Computed properties of GeBiSbS4 (Cm)

This crystal was modelled from GeBiSbTe4 (Cm; itself made from GeSb2Te4 by substitution) by replacing Te by S.

How was it computed?
rev-vdW-DF2: plane-wave DFT (VASP), gave the structure
PBE0@PBE: hybrid DFT (GPAW), at the rev-vdW-DF2 geometry
r2SCAN: meta-GGA DFT (VASP), at the rev-vdW-DF2 geometry

Computing times, on virtual CPUs of a shared server
Method | k-points | One run
rev-vdW-DF2 (VASP) | 6×4×6 | not given
r2SCAN (VASP) | 6×4×6 | not given
PBE0@PBE (GPAW) | 4×2×4 | 14 min on 8 CPUs
One run is the wall time to compute the 14-atom cell from scratch, at fixed geometry with those k-points, plus any analysis of its bands, orbitals and charges, which differs between methods.

Spin-orbit coupling is left out of the properties listed below, though the crystal holds Bi. The formation energy's elemental references include the S8 molecule.

Where are the atoms?
The crystal is monoclinic (Cm). Its primitive cell in fractional coordinates:
a, b, c = 3.911, 6.786, 12.826 Å; α, β, γ = 94.97°, 98.77°, 90°
Ge 0.8495 0.2851 0.699
Ge 0.3507 0.7811 0.7015
Sb 0.4925 0.4934 0.9849
Sb 0.1467 0.7188 0.2935
S 0.303 0.4372 0.606
S 0.2019 0.056 0.4038
S 0.0667 0.355 0.1333
S 0.4357 0.1554 0.8714
S 0.8055 0.9327 0.6111
S 0.7025 0.5799 0.4049
S 0.5694 0.8575 0.1388
S 0.9351 0.6344 0.8703
Bi 0.6416 0.2138 0.2833
Bi 0.9991 0.9997 0.9982

Ge has 6 S at 2.53 to 3.18 Å; Bi has 6 S at 2.76 to 2.95 Å; Sb has 6 S at 2.58 to 3.06 Å.

What does the calculation predict?
Property | Method and value
Band gap (eV) | rev-vdW-DF2 gives 0.24, PBE0@PBE gives 0.82, r2SCAN gives 0.34
Formation energy (eV/atom) | rev-vdW-DF2 gives −0.368
Volume per atom (Å³) | rev-vdW-DF2 gives 23.94

Local-orbital optB88-vdW in the program SIESTA disagrees on the formation energy, giving −0.524 eV/atom.